Relaxed structures: In2O3

The amount of Cu in In2O3 was varied, by putting it in place of one In atom in cells of 40 and 10 atoms. In each cell the atoms and the lattice relaxed.

In2O3 (R-3c), relaxed in LDA (CP2K):
{"group": "R-3c", "cell": {"a": 5.495, "c": 14.412}, "sites": [["In", "12c", 0, 0, 0.1418], ["O", "18e", 0, 0.2948, 0.25]]}

Cu substituting for In in In2O3 (R-3c), 6.25% Cu, spin-polarized, relaxed in HSE06 (our DFT code):
{"group": "R3", "cell": {"a": 10.923, "c": 14.492}, "sites": [["Cu", "3a", 0, 0, 0.3483], ["In", "3a", 0, 0, 0.1443], ["In", "3a", 0, 0, 0.6429], ["In", "3a", 0, 0, 0.8573], ["In", "9b", 0.0047, 0.5027, 0.141], ["In", "9b", 0.1668, 0.3339, 0.6896], ["In", "9b", 0.167, 0.3344, 0.1907], ["In", "9b", 0.1692, 0.3385, 0.9773], ["O", "9b", 0.003, 0.6491, 0.752], ["O", "9b", 0.0046, 0.8589, 0.2543], ["O", "9b", 0.0179, 0.8323, 0.5843], ["O", "9b", 0.0186, 0.3335, 0.5822], ["O", "9b", 0.0189, 0.187, 0.0846], ["O", "9b", 0.1508, 0.0021, 0.7495], ["O", "9b", 0.1639, 0.6824, 0.5834], ["O", "9b", 0.1724, 0.0172, 0.4135]]}

Cu substituting for In in In2O3 (R-3c), 6.25% Cu, spin-polarized, relaxed in PBEsol (our DFT code):
{"group": "R3", "cell": {"a": 10.968, "c": 14.463}, "sites": [["Cu", "3a", 0, 0, 0.3493], ["In", "3a", 0, 0, 0.1441], ["In", "3a", 0, 0, 0.6421], ["In", "3a", 0, 0, 0.8579], ["In", "9b", 0.0045, 0.5025, 0.1403], ["In", "9b", 0.1666, 0.334, 0.6902], ["In", "9b", 0.167, 0.3349, 0.1912], ["In", "9b", 0.1689, 0.8305, 0.9766], ["O", "9b", 0.0031, 0.6488, 0.752], ["O", "9b", 0.0051, 0.8593, 0.2542], ["O", "9b", 0.0188, 0.8326, 0.5843], ["O", "9b", 0.0194, 0.3339, 0.5823], ["O", "9b", 0.0196, 0.1874, 0.0845], ["O", "9b", 0.15, 0.002, 0.7495], ["O", "9b", 0.1639, 0.6832, 0.5831], ["O", "9b", 0.1736, 0.0182, 0.414]]}

Cu substituting for In in In2O3 (R-3c), 6.25% Cu, spin-polarized, relaxed in r2SCAN (our DFT code):
{"group": "R3", "cell": {"a": 10.956, "c": 14.49}, "sites": [["Cu", "3a", 0, 0, 0.3489], ["In", "3a", 0, 0, 0.1443], ["In", "3a", 0, 0, 0.6425], ["In", "3a", 0, 0, 0.8575], ["In", "9b", 0.0045, 0.5026, 0.1408], ["In", "9b", 0.1667, 0.3339, 0.6898], ["In", "9b", 0.1671, 0.3348, 0.1908], ["In", "9b", 0.1691, 0.8306, 0.977], ["O", "9b", 0.0031, 0.649, 0.7519], ["O", "9b", 0.005, 0.859, 0.2542], ["O", "9b", 0.0183, 0.8325, 0.5843], ["O", "9b", 0.019, 0.3337, 0.5823], ["O", "9b", 0.0192, 0.1872, 0.0846], ["O", "9b", 0.1504, 0.0021, 0.7494], ["O", "9b", 0.164, 0.6828, 0.5832], ["O", "9b", 0.173, 0.0177, 0.414]]}

Cu substituting for In in In2O3 (R-3c), 25% Cu, spin-polarized, relaxed in HSE06 (our DFT code):
10
Lattice="2.681 4.6436 0 -2.681 4.6436 0 0 -3.0958 4.7369" pbc="T T T"
In 0 3.096 0.318
O -1.146 1.517 1.121
O 1.94 2.892 1.121
O -0.794 4.878 1.121
In 0 0 2.021
In 0 6.192 2.78
O 0.711 1.495 3.557
O -1.741 3.28 3.557
O 1.031 4.511 3.557
Cu 0 3.096 4.532

Cu substituting for In in In2O3 (R-3c), 25% Cu, spin-polarized, relaxed in PBEsol (our DFT code):
10
Lattice="2.6939 4.666 0 -2.6939 4.666 0 0 -3.1106 4.733" pbc="T T T"
In 0 3.111 0.327
O -1.154 1.528 1.126
O 1.948 2.902 1.126
O -0.793 4.902 1.126
In 0 0 2.011
In 0 6.221 2.78
O 0.71 1.496 3.552
O -1.754 3.303 3.552
O 1.043 4.533 3.552
Cu 0 3.111 4.514

Cu substituting for In in In2O3 (R-3c), 25% Cu, spin-polarized, relaxed in r2SCAN (our DFT code):
10
Lattice="2.6903 4.6597 0 -2.6903 4.6597 0 0 -3.1065 4.7395" pbc="T T T"
In 0 3.106 0.324
O -1.149 1.523 1.125
O 1.946 2.903 1.125
O -0.797 4.894 1.125
In 0 0 2.021
In 0 6.213 2.779
O 0.711 1.497 3.557
O -1.75 3.295 3.557
O 1.038 4.527 3.557
Cu 0 3.106 4.527

Cu substituting for In in In2O3 (R-3c), 25% Cu, spin-polarized, relaxed in LDA (CP2K) (doubtful):
10
Lattice="2.6842 4.6491 0 -2.6842 4.6491 0 0 -3.0994 4.6915" pbc="T T T"
In 0 3.099 0.343
O -1.16 1.512 1.11
O 1.955 2.888 1.11
O -0.795 4.898 1.11
In 0 0 1.997
In 0 6.199 2.779
O 0.693 1.494 3.512
O -1.737 3.302 3.512
O 1.044 4.502 3.512
Cu 0 3.099 4.474
